PtNiCu3 (R3m)

The starting structure is that of Cu (Fm-3m), with 1/5 of the Cu replaced by Ni and 1/5 of the Cu replaced by Pt in one ordered arrangement.

The geometry is from PBEsol (420 eV cutoff) under symmetry constraints. Values from the machine-learned potential MACE-MPA-0 follow a separate relaxation.

Computing times, on virtual CPUs of a shared Intel Xeon (Granite Rapids) server
Method | k-points | One run
PBEsol | 17×17×17 | 98 s on 16 CPUs
MACE-MPA-0 | n/a | under 1 s on 1 CPU
One run is the wall time to compute the 5-atom cell from scratch, at fixed geometry with those k-points, plus any analysis of its bands, orbitals and charges, which differs between methods.

The density of states is a broadened average over interpolated bands, and can be 20% or more from the value at the Fermi level itself. The spins were started parallel, and another order may lie lower.

Method | Formation energy (eV/atom) | Bulk modulus (GPa) | Density of states within 0.4 eV of E_F (states/eV per atom)
PBEsol | −0.001 | n/a | 0.80
MACE-MPA-0 | −0.026 | 166 | n/a

r2SCAN in a DFT program has no result, as it didn't converge within the allowed steps.

At 0 K, MACE-MPA-0 finds no imaginary vibration in a supercell of 80 atoms.

The crystal is trigonal (R3m). Its primitive cell in extended XYZ format, in Å:
5
Lattice="1.3047 2.2597 0 -1.3047 2.2597 0 0 -1.5065 10.2831" pbc="T T T"
Ni 0 3.013 10.167
Cu 0 1.506 8.216
Cu 0 0 6.212
Cu 0 3.013 4.221
Pt 0 1.506 2.033